Relaxed structures: GaAlO3

In GaAlO3, a fraction x of the Al atoms was replaced by In. Every composition used one cell of 10 atoms with 2 of these sites, and the atoms and the lattice relaxed.

GaInO3 (Cm), relaxed in PBEsol (VASP):
{"group": "Cm", "cell": {"a": 12.52, "b": 3.23, "c": 6.026, "beta": 98.97}, "sites": [["Ga", "2a", 0.3435, 0, 0.6792], ["Ga", "2a", 0.4022, 0.5, 0.1901], ["In", "2a", 0.0747, 0, 0.8358], ["In", "2a", 0.1548, 0.5, 0.354], ["O", "2a", 0.1735, 0, 0.132], ["O", "2a", 0.1851, 0, 0.601], ["O", "2a", 0.3332, 0.5, 0.4407], ["O", "2a", 0.3517, 0.5, 0.8813], ["O", "2a", 0.4841, 0, 0.2046], ["O", "2a", 0.4971, 0, 0.6812]]}
